Relaxed structures: InGaCuO4

A uniaxial stress strained InGaCuO4 along [11-20]. Positive strain is tensile. The atoms and the rest of the lattice relaxed, so that the only stress is the imposed one.

InGaCuO4 (R3m), spin-polarized, relaxed in PBE (VASP):
{"group": "R3m", "cell": {"a": 3.428, "c": 24.897}, "sites": [["Cu", "3a", 0, 0, 0.7864], ["Ga", "3a", 0, 0, 0.2116], ["In", "3a", 0, 0, 0.0006], ["O", "3a", 0, 0, 0.1327], ["O", "3a", 0, 0, 0.289], ["O", "3a", 0, 0, 0.7064], ["O", "3a", 0, 0, 0.8734]]}

InGaCuO4 (R3m), -1.5% uniaxial strain along [11-20], spin-polarized, relaxed in PBE (VASP):
{"group": "Cm", "cell": {"a": 5.984, "b": 3.377, "c": 8.577, "beta": 103.8}, "sites": [["Cu", "2a", 0.288, 0.5, 0.3587], ["Ga", "2a", 0.2119, 0, 0.6351], ["In", "2a", 0, 0, 0.0014], ["O", "2a", 0.1281, 0, 0.3986], ["O", "2a", 0.2083, 0.5, 0.1192], ["O", "2a", 0.2876, 0, 0.8666], ["O", "2a", 0.3761, 0.5, 0.6204]]}

InGaCuO4 (R3m), -0.75% uniaxial strain along [11-20], spin-polarized, relaxed in PBE (VASP):
{"group": "Cm", "cell": {"a": 5.961, "b": 3.402, "c": 8.556, "beta": 103.61}, "sites": [["Cu", "2a", 0.2128, 0, 0.6411], ["Ga", "2a", 0.2882, 0.5, 0.365], ["In", "2a", 0.4997, 0.5, 0.9985], ["O", "2a", 0.1252, 0, 0.3797], ["O", "2a", 0.2117, 0.5, 0.1332], ["O", "2a", 0.2927, 0, 0.8809], ["O", "2a", 0.3696, 0.5, 0.6016]]}

InGaCuO4 (R3m), +0.75% uniaxial strain along [11-20], spin-polarized, relaxed in PBE (VASP):
{"group": "Cm", "cell": {"a": 5.913, "b": 3.454, "c": 8.507, "beta": 103.19}, "sites": [["Cu", "2a", 0.2852, 0.5, 0.3593], ["Ga", "2a", 0.2116, 0, 0.6348], ["In", "2a", 0.0007, 0, 0.0019], ["O", "2a", 0.1357, 0, 0.3979], ["O", "2a", 0.2052, 0.5, 0.1191], ["O", "2a", 0.2896, 0, 0.8672], ["O", "2a", 0.372, 0.5, 0.6198]]}

InGaCuO4 (R3m), +1.5% uniaxial strain along [11-20], spin-polarized, relaxed in PBE (VASP):
{"group": "Cm", "cell": {"a": 5.887, "b": 3.48, "c": 8.48, "beta": 102.92}, "sites": [["Cu", "2a", 0.2837, 0.5, 0.3596], ["Ga", "2a", 0.2115, 0, 0.6347], ["In", "2a", 0.0006, 0, 0.0022], ["O", "2a", 0.1396, 0, 0.3975], ["O", "2a", 0.2036, 0.5, 0.1192], ["O", "2a", 0.2901, 0, 0.8673], ["O", "2a", 0.3707, 0.5, 0.6195]]}

InGaCuO4 (R3m), +1.5% uniaxial strain along [11-20], other dimensions held, spin-polarized, relaxed in PBE (VASP):
{"group": "Cm", "cell": {"a": 5.938, "b": 3.48, "c": 8.532, "beta": 103.41}, "sites": [["Cu", "2a", 0.2845, 0.5, 0.3597], ["Ga", "2a", 0.2115, 0, 0.6347], ["In", "2a", 0.0011, 0, 0.0021], ["O", "2a", 0.1361, 0, 0.3982], ["O", "2a", 0.2057, 0.5, 0.119], ["O", "2a", 0.2897, 0, 0.8672], ["O", "2a", 0.3714, 0.5, 0.6191]]}
